Relaxed structures: CsAuMgTe2

Biaxial strain was applied to CsAuMgTe2 in the (010) plane. Positive strain is tensile. Indices refer to the conventional cell of the ordered crystal (Cmme). The atoms and the rest of the lattice relaxed, so that the only stress is the imposed one.

CsAuMgTe2 (Cmme), -3% biaxial strain in the (010) plane, relaxed in HSE06:
{"group": "Cmme", "cell": {"a": 6.785, "b": 15.83, "c": 6.637}, "sites": [["Au", "4d", 0, 0, 0.5], ["Cs", "4g", 0, 0.25, 0.276], ["Mg", "4a", 0.25, 0, 0], ["Te", "8m", 0, 0.111, 0.7872]]}

CsAuMgTe2 (Cmme), -3% biaxial strain in the (010) plane, relaxed in PBEsol:
{"group": "Cmme", "cell": {"a": 6.603, "b": 15.602, "c": 6.453}, "sites": [["Au", "4d", 0, 0, 0.5], ["Cs", "4g", 0, 0.25, 0.2779], ["Mg", "4a", 0.25, 0, 0], ["Te", "8m", 0, 0.1162, 0.7846]]}

CsAuMgTe2 (Cmme), -3% biaxial strain in the (010) plane, relaxed in r2SCAN:
{"group": "Cmme", "cell": {"a": 6.72, "b": 15.815, "c": 6.615}, "sites": [["Au", "4d", 0, 0, 0.5], ["Cs", "4g", 0, 0.25, 0.2788], ["Mg", "4a", 0.25, 0, 0], ["Te", "8m", 0, 0.112, 0.7863]]}

CsAuMgTe2 (Cmme), -1.5% biaxial strain in the (010) plane, relaxed in HSE06:
{"group": "Cmme", "cell": {"a": 6.89, "b": 15.638, "c": 6.739}, "sites": [["Au", "4d", 0, 0, 0.5], ["Cs", "4g", 0, 0.25, 0.2761], ["Mg", "4a", 0.25, 0, 0], ["Te", "8m", 0, 0.1102, 0.7877]]}

CsAuMgTe2 (Cmme), -1.5% biaxial strain in the (010) plane, relaxed in PBEsol:
{"group": "Cmme", "cell": {"a": 6.705, "b": 15.389, "c": 6.552}, "sites": [["Au", "4d", 0, 0, 0.5], ["Cs", "4g", 0, 0.25, 0.2783], ["Mg", "4a", 0.25, 0, 0], ["Te", "8m", 0, 0.1157, 0.7852]]}

CsAuMgTe2 (Cmme), -1.5% biaxial strain in the (010) plane, relaxed in r2SCAN:
{"group": "Cmme", "cell": {"a": 6.824, "b": 15.606, "c": 6.718}, "sites": [["Au", "4d", 0, 0, 0.5], ["Cs", "4g", 0, 0.25, 0.2794], ["Mg", "4a", 0.25, 0, 0], ["Te", "8m", 0, 0.1114, 0.7868]]}

CsAuMgTe2 (Cmme), +1.5% biaxial strain in the (010) plane, relaxed in HSE06:
{"group": "Cmme", "cell": {"a": 7.1, "b": 15.273, "c": 6.945}, "sites": [["Au", "4d", 0, 0, 0.5], ["Cs", "4g", 0, 0.25, 0.2766], ["Mg", "4a", 0.25, 0, 0], ["Te", "8m", 0, 0.1082, 0.7885]]}

CsAuMgTe2 (Cmme), +1.5% biaxial strain in the (010) plane, relaxed in PBEsol:
{"group": "Cmme", "cell": {"a": 6.909, "b": 15.001, "c": 6.752}, "sites": [["Au", "4d", 0, 0, 0.5], ["Cs", "4g", 0, 0.25, 0.2789], ["Mg", "4a", 0.25, 0, 0], ["Te", "8m", 0, 0.1142, 0.7861]]}

CsAuMgTe2 (Cmme), +1.5% biaxial strain in the (010) plane, relaxed in r2SCAN:
{"group": "Cmme", "cell": {"a": 7.032, "b": 15.217, "c": 6.922}, "sites": [["Au", "4d", 0, 0, 0.5], ["Cs", "4g", 0, 0.25, 0.2803], ["Mg", "4a", 0.25, 0, 0], ["Te", "8m", 0, 0.1097, 0.7876]]}

CsAuMgTe2 (Cmme), +3% biaxial strain in the (010) plane, relaxed in HSE06:
{"group": "Cmme", "cell": {"a": 7.205, "b": 15.104, "c": 7.047}, "sites": [["Au", "4d", 0, 0, 0.5], ["Cs", "4g", 0, 0.25, 0.2765], ["Mg", "4a", 0.25, 0, 0], ["Te", "8m", 0, 0.107, 0.7888]]}

CsAuMgTe2 (Cmme), +3% biaxial strain in the (010) plane, relaxed in PBEsol:
{"group": "Cmme", "cell": {"a": 7.011, "b": 14.819, "c": 6.852}, "sites": [["Au", "4d", 0, 0, 0.5], ["Cs", "4g", 0, 0.25, 0.2792], ["Mg", "4a", 0.25, 0, 0], ["Te", "8m", 0, 0.1132, 0.7865]]}

CsAuMgTe2 (Cmme), +3% biaxial strain in the (010) plane, relaxed in r2SCAN:
{"group": "Cmme", "cell": {"a": 7.136, "b": 15.033, "c": 7.024}, "sites": [["Au", "4d", 0, 0, 0.5], ["Cs", "4g", 0, 0.25, 0.2809], ["Mg", "4a", 0.25, 0, 0], ["Te", "8m", 0, 0.1086, 0.788]]}

CsAuMgTe2 (Cmme), +3% biaxial strain in the (010) plane, other dimensions held, relaxed in HSE06:
{"group": "Cmme", "cell": {"a": 7.205, "b": 15.453, "c": 7.047}, "sites": [["Au", "4d", 0, 0, 0.5], ["Cs", "4g", 0, 0.25, 0.2745], ["Mg", "4a", 0.25, 0, 0], ["Te", "8m", 0, 0.1051, 0.7885]]}

CsAuMgTe2 (Cmme), +3% biaxial strain in the (010) plane, other dimensions held, relaxed in PBEsol:
{"group": "Cmme", "cell": {"a": 7.011, "b": 15.189, "c": 6.852}, "sites": [["Au", "4d", 0, 0, 0.5], ["Cs", "4g", 0, 0.25, 0.2771], ["Mg", "4a", 0.25, 0, 0], ["Te", "8m", 0, 0.1111, 0.786]]}

CsAuMgTe2 (Cmme), +3% biaxial strain in the (010) plane, other dimensions held, relaxed in r2SCAN:
{"group": "Cmme", "cell": {"a": 7.136, "b": 15.407, "c": 7.024}, "sites": [["Au", "4d", 0, 0, 0.5], ["Cs", "4g", 0, 0.25, 0.2784], ["Mg", "4a", 0.25, 0, 0], ["Te", "8m", 0, 0.1067, 0.7874]]}
